Computed properties of ZnSnAl4O8 (C2/m)

ZnSnAl4O8 was modelled from MgSnAl4O8 (C2/m; itself made from MgAl2O4 by substitution) by replacing Mg by Zn.

Method
We optimised the atoms and lattice with plane-wave PBEsol in VASP, keeping the symmetry. For comparison we relaxed it with the machine-learned potential SevenNet-l3i5.

Computing times, on virtual CPUs of a shared server
Method | k-points | One run
PBEsol (VASP) | 6×6×7 | 4.9 min on 2 CPUs
SevenNet-l3i5 | n/a | 1 s on 1 CPU
One run is the wall time to compute the 14-atom cell from scratch, at fixed geometry with those k-points, plus any analysis of its bands, orbitals and charges, which differs between methods.

Structure
{"space_group": "C2/m (No. 12)", "abc_angstrom": [10.086, 6.019, 5.81], "angles": [90, 122.8, 90], "sites": [["O", "8j", 0.4735, 0.2689, 0.2021], ["O", "4i", 0.2406, 0, 0.7402], ["O", "4i", 0.2321, 0, 0.2039], ["Zn", "2b", 0, 0.5, 0], ["Al", "4i", 0.1087, 0, 0.3478], ["Al", "4e", 0.25, 0.25, 0], ["Sn", "2d", 0, 0.5, 0.5]]}

Zn has 6 O at 2.10 to 2.20 Å; Sn has 6 O at 2.28 to 2.29 Å.

Properties
Property | PBEsol | SevenNet-l3i5
Band gap (eV) | 0.32 | n/a
Formation energy (eV/atom) | −2.308 | −2.200
Volume per atom (Å³) | 10.59 | 10.89
Bulk modulus (GPa) | n/a | 168
Harmonic-mean electron mass (m_e) | 0.596 | n/a

In PBEsol the gap is indirect; the valence edge is mainly O p and Sn s; the conduction edge is mainly Sn s, Al s and O s.

Stability
At 0 K, SevenNet-l3i5 finds it unstable, with imaginary vibration at the zone centre (down to 143i cm⁻¹).